Orthorhombic BaPd2Si from first principles

BaPd2Si was modelled from BaNi2Si (Pmmn) by replacing Ni by Co, then replacing Co by Pd.

r2SCAN: meta-GGA DFT (VASP), gave the structure
PBEsol: plane-wave DFT (VASP), relaxed for itself
MACE-MPA-0: machine-learned potential, relaxed for itself

Computing times, on virtual CPUs of a shared Intel Xeon server
Method | k-points | One run
r2SCAN (VASP) | 10×6×7 | not given
PBEsol (VASP) | 10×6×7 | not given
MACE-MPA-0 | n/a | under 1 s on 1 CPU
PBEsol+DMFT (w2dynamics) | 8×6×6 | 11 min on 8 CPUs
One run is the wall time to compute the 8-atom cell from scratch, at fixed geometry with those k-points, plus any analysis of its bands, orbitals and charges, which differs between methods. DMFT's k-points and times are for primitive cells, which can have fewer atoms, and one run covers its bands and all the iterations of its loop.

The density of states is a broadened average over interpolated bands, and can be 20% or more from the value at the Fermi level itself.

Property | Method and value
Formation energy (eV/atom) | r2SCAN gives −0.751, PBEsol gives −0.733, MACE-MPA-0 gives −0.693
Volume per atom (Å³) | r2SCAN gives 22.86, PBEsol gives 22.14, MACE-MPA-0 gives 23.52
Bulk modulus (GPa) | MACE-MPA-0 gives 57
Density of states at E_F (states/eV per atom) | r2SCAN gives 0.40, PBEsol gives 0.41

It has no band gap in r2SCAN. Dynamical mean-field theory (PBEsol+DMFT in w2dynamics; U = 5.1 eV and J = 0.7 eV on Pd d) describes the paramagnet at 600 K. Such results depend on U and J. The paramagnet is a Fermi liquid. It has a mass enhancement of 1.0 and no large unscreened d moment.

At 0 K, MACE-MPA-0 finds no imaginary vibration in a supercell of 64 atoms.

Orthorhombic, Pmmn (No. 59, origin choice 1), with a = 4.310 Å, b = 6.871 Å, c = 6.175 Å
Si 2b (1/2, 0, 0.398)
Pd 4e (0, 0.194, 0.381)
Ba 2a (0, 0, 0.869)